Relaxed structures: MgScS2

Films of MgScS2 were cut with (10-10) or (11-20) faces. Each has the bulk's composition, and bare surfaces. Indices refer to the conventional cell of the ordered crystal (R-3m). On the cubic axes of the simpler crystal in which Mg and Sc aren't told apart, (10-10) is of the type {211} and (11-20) is of the type {110}. The in-plane lattice was held at the bulk's, and all atoms relaxed.

MgScS2 (R-3m), relaxed in r2SCAN+D3(BJ)-ATM:
{"group": "R-3m", "cell": {"a": 3.622, "c": 18.42}, "sites": [["Mg", "3a", 0, 0, 0], ["S", "6c", 0, 0, 0.2524], ["Sc", "3b", 0, 0, 0.5]]}

The (10-10) surface of MgScS2 (R-3m), 10.4 Å film, relaxed in r2SCAN:
40
Lattice="3.6389 0 0 0 18.5095 0 0 0 22.3539" pbc="T T F"
S 1.819 10.858 6.276
Mg 0 12.484 6.321
S 1.819 1.724 6.393
Mg 1.819 6.019 6.449
Sc 1.819 15.208 6.688
Sc 0 3.088 7.299
S 0 7.67 7.442
S 0 16.883 7.42
Mg 1.819 0.059 8.227
Sc 1.819 9.409 8.169
S 1.819 4.639 8.63
S 1.819 13.897 8.709
S 0 1.556 9.559
Mg 0 6.241 9.559
S 0 10.716 9.587
Sc 0 15.441 9.67
Sc 1.819 3.079 10.648
S 1.819 7.708 10.636
Mg 1.819 12.269 10.593
S 1.819 17.075 10.605
S 0 4.631 11.717
Sc 0 9.261 11.706
S 0 13.774 11.749
Mg 0 0.071 11.76
Sc 1.819 15.408 12.684
S 1.819 1.624 12.767
Mg 1.819 6.098 12.795
S 1.819 10.784 12.795
S 0 16.952 13.645
S 0 7.701 13.724
Mg 0 12.281 14.127
Sc 0 2.93 14.185
S 1.819 4.669 14.912
S 1.819 13.966 14.934
Sc 1.819 9.252 15.055
Sc 0 15.641 15.666
Mg 0 6.32 15.904
S 0 10.616 15.961
Mg 1.819 18.365 16.033
S 0 1.482 16.078

The (10-10) surface of MgScS2 (R-3m), 10.4 Å film, relaxed in PBEsol:
40
Lattice="3.6002 0 0 0 18.4275 0 0 0 22.3539" pbc="T T F"
S 1.8 10.771 6.343
S 1.8 1.716 6.434
Mg 1.8 5.986 6.488
Mg 0 12.412 6.512
Sc 1.8 15.141 6.755
Sc 0 3.047 7.39
S 0 7.622 7.464
S 0 16.796 7.458
Sc 1.8 9.336 8.23
Mg 1.8 0.044 8.27
S 1.8 4.602 8.663
S 1.8 13.813 8.731
S 0 1.546 9.578
Mg 0 6.206 9.576
S 0 10.675 9.587
Sc 0 15.368 9.697
S 1.8 7.687 10.631
Mg 1.8 12.207 10.612
S 1.8 16.997 10.602
Sc 1.8 3.056 10.665
Mg 0 0.078 11.741
S 0 4.598 11.723
Sc 0 9.229 11.689
S 0 13.715 11.752
Sc 1.8 15.345 12.657
S 1.8 1.61 12.767
Mg 1.8 6.079 12.778
S 1.8 10.739 12.776
S 0 16.899 13.623
S 0 7.683 13.69
Sc 0 2.949 14.124
Mg 0 12.241 14.084
S 1.8 4.663 14.89
S 1.8 13.916 14.896
Sc 1.8 9.238 14.964
Sc 0 15.572 15.599
Mg 1.8 18.3 15.842
Mg 0 6.299 15.866
S 0 10.569 15.92
S 0 1.514 16.011

The (10-10) surface of MgScS2 (R-3m), 10.4 Å film, relaxed in r2SCAN+D3(BJ)-ATM:
40
Lattice="3.6216 0 0 0 18.4205 0 0 0 22.3539" pbc="T T F"
S 1.811 10.799 6.298
S 1.811 1.703 6.405
Mg 0 12.424 6.384
Mg 1.811 5.99 6.464
Sc 1.811 15.138 6.694
Sc 0 3.068 7.314
S 0 16.807 7.436
S 0 7.626 7.454
Sc 1.811 9.358 8.192
Mg 1.811 0.056 8.251
S 1.811 4.614 8.64
S 1.811 13.817 8.708
S 0 1.542 9.566
Mg 0 6.205 9.568
S 0 10.674 9.591
Sc 0 15.362 9.674
S 1.811 7.671 10.634
Mg 1.811 12.212 10.601
S 1.811 16.994 10.606
Sc 1.811 3.06 10.653
S 0 4.609 11.72
Sc 0 9.22 11.701
S 0 13.707 11.748
Mg 0 0.068 11.753
Sc 1.811 15.339 12.68
S 1.811 1.606 12.763
Mg 1.811 6.075 12.786
S 1.811 10.739 12.788
S 0 16.884 13.646
S 0 7.666 13.713
Mg 0 12.225 14.103
Sc 0 2.923 14.162
S 1.811 4.654 14.899
S 1.811 13.894 14.918
Sc 1.811 9.212 15.04
Sc 0 15.563 15.66
Mg 0 6.29 15.89
S 0 10.577 15.949
Mg 1.811 18.276 15.97
S 0 1.482 16.056

The (11-20) surface of MgScS2 (R-3m), 10.8 Å film, relaxed in r2SCAN:
24
Lattice="6.5177 -0.0124 0 -2.0203 5.9703 0 0 0 22.0008" pbc="T T F"
S 1.171 1.506 6.42
S 3.326 4.452 6.42
Mg -1.01 2.985 6.519
Sc 3.259 -0.006 6.657
Mg 0 0 8.037
S 4.414 1.521 8.286
Sc 2.249 2.979 8.26
S 0.083 4.437 8.286
Sc 3.259 -0.006 10.083
S 1.088 1.468 10.071
Mg -1.01 2.985 10.149
S 3.41 4.49 10.071
Mg 0 0 11.852
S 4.42 1.505 11.93
Sc 2.249 2.979 11.918
S 0.077 4.453 11.93
Sc 3.259 -0.006 13.741
S 1.093 1.452 13.715
S 3.404 4.506 13.715
Mg -1.01 2.985 13.964
Sc 2.249 2.979 15.344
Mg 0 0 15.482
S 4.336 1.467 15.58
S 0.161 4.491 15.58

The (11-20) surface of MgScS2 (R-3m), 10.8 Å film, relaxed in PBEsol:
24
Lattice="6.4847 0.0001 0 -1.9988 5.9066 0 0 0 22.0008" pbc="T T F"
S 1.181 1.501 6.449
S 3.305 4.406 6.449
Mg -0.999 2.953 6.561
Sc 3.242 0 6.734
Mg 0 0 8.067
S 4.39 1.514 8.325
Sc 2.243 2.953 8.305
S 0.096 4.393 8.325
Sc 3.242 0 10.118
S 1.089 1.45 10.074
S 3.397 4.456 10.074
Mg -0.999 2.953 10.164
Mg 0 0 11.837
S 4.397 1.503 11.927
Sc 2.243 2.953 11.883
S 0.089 4.404 11.927
Sc 3.242 0 13.696
S 1.096 1.439 13.676
S 3.39 4.467 13.676
Mg -0.999 2.953 13.934
Sc 2.243 2.953 15.267
Mg 0 0 15.44
S 4.305 1.453 15.552
S 0.181 4.454 15.552

The (11-20) surface of MgScS2 (R-3m), 10.8 Å film, relaxed in r2SCAN+D3(BJ)-ATM:
24
Lattice="6.4864 -0.0124 0 -2.0107 5.9418 0 0 0 22.0008" pbc="T T F"
S 1.159 1.501 6.428
S 3.316 4.429 6.428
Mg -1.005 2.971 6.545
Sc 3.243 -0.006 6.67
Mg 0 0 8.058
S 4.396 1.512 8.3
Sc 2.238 2.965 8.273
S 0.08 4.417 8.3
Sc 3.243 -0.006 10.09
S 1.079 1.46 10.073
S 3.396 4.47 10.073
Mg -1.005 2.971 10.154
Mg 0 0 11.847
S 4.402 1.499 11.928
Sc 2.238 2.965 11.91
S 0.074 4.431 11.928
Sc 3.243 -0.006 13.728
S 1.085 1.446 13.7
S 3.39 4.483 13.7
Mg -1.005 2.971 13.943
Sc 2.238 2.965 15.331
Mg 0 0 15.456
S 4.322 1.458 15.573
S 0.154 4.472 15.573
